Computed properties of NbGe2 (P6422)

The starting structure is a calculated one from the Alexandria database (agm002152070).

Our DFT code relaxed the cell in r2SCAN, with our DFT code's soft PAW datasets, plane waves to 500 eV, Gaussian smearing of 0.1 eV. That geometry also served for the hybrid HSE12 (our DFT code). A copy was also relaxed with PBEsol (our DFT code) and the machine-learned potential PET-MAD-S 1.6.

Computing times, on virtual CPUs of a shared AMD EPYC server
Method | k-points | One run
r2SCAN (our DFT code) | 7×7×5 | 46 s on 1 CPU
r2SCAN (VASP) | 7×7×5 | not given
PBEsol (our DFT code) | 7×7×5 | 26 s on 1 CPU
r2SCAN+SOC (our DFT code) | 7×7×5 | 56 s on 2 CPUs
OFR2 (VASP) | 7×7×5 | not given
HSE06 (our DFT code) | 7×7×5 | 59 s on 6 CPUs
HSE12 (our DFT code) | 7×7×5 | 66 s on 6 CPUs
PET-MAD-S 1.6 | n/a | under 1 s on 1 CPU
PBEsol+DMFT (w2dynamics) | 8×8×6 | not given
One run is the wall time to compute the 9-atom cell from scratch, at fixed geometry with those k-points, plus any analysis of its bands, orbitals and charges, which differs between methods. DMFT's k-points and times are for primitive cells, which can have fewer atoms, and one run covers its bands and all the iterations of its loop.

HSE12 tends to make a metal's bands too wide and its moments too large, so a GGA is often nearer to measurement. HSE12 is a refit of the screened hybrid HSE06, with more exact exchange. The density of states is a broadened average over interpolated bands, and can be 20% or more from the value at the Fermi level itself.

data_NbGe2
_symmetry_space_group_name_H-M 'P6422'
_symmetry_Int_Tables_number 181
_cell_length_a 4.98
_cell_length_b 4.98
_cell_length_c 6.773
_cell_angle_alpha 90
_cell_angle_beta 90
_cell_angle_gamma 120
loop_
_atom_site_label
_atom_site_fract_x
_atom_site_fract_y
_atom_site_fract_z
Ge1 0.1633 0.3266 0
Nb1 0.5 0 0

Property | r2SCAN | PBEsol | PET-MAD-S 1.6 | HSE12
Formation energy (eV/atom) | −0.330 | −0.448 | −0.330 | n/a
Volume per atom (Å³) | 16.17 | 15.87 | 16.14 | n/a
Bulk modulus (GPa) | n/a | 159 | 138 | n/a
Density of states at E_F (states/eV per atom) | 0.38 | 0.41 | n/a | 0.31
Shear modulus (GPa) | n/a | 118 | 116 | n/a
Debye temperature from elasticity (K) | n/a | 493 | 488 | n/a
Highest phonon at Γ (cm⁻¹) | n/a | 265 | 253 | n/a

It has no band gap in r2SCAN, and the states at the Fermi level are mainly Nb d. It has none in HSE06 or HSE12 either. Dynamical mean-field theory (PBEsol+DMFT in w2dynamics; U = 3 eV and J = 0.48 eV on Nb d) describes the paramagnet at 600 K. Such results depend on U and J. The paramagnet is a Fermi liquid. It has a mass enhancement of 1.1 and no large unscreened d moment.

The measured lattice constant a is 4.9727 Å (Sato et al., 2023), while r2SCAN gives 4.980 Å. The measured lattice constant c is 6.7872 Å (Sato et al., 2023), while r2SCAN gives 6.773 Å.

At 0 K, PBEsol finds no imaginary vibration at the zone centre.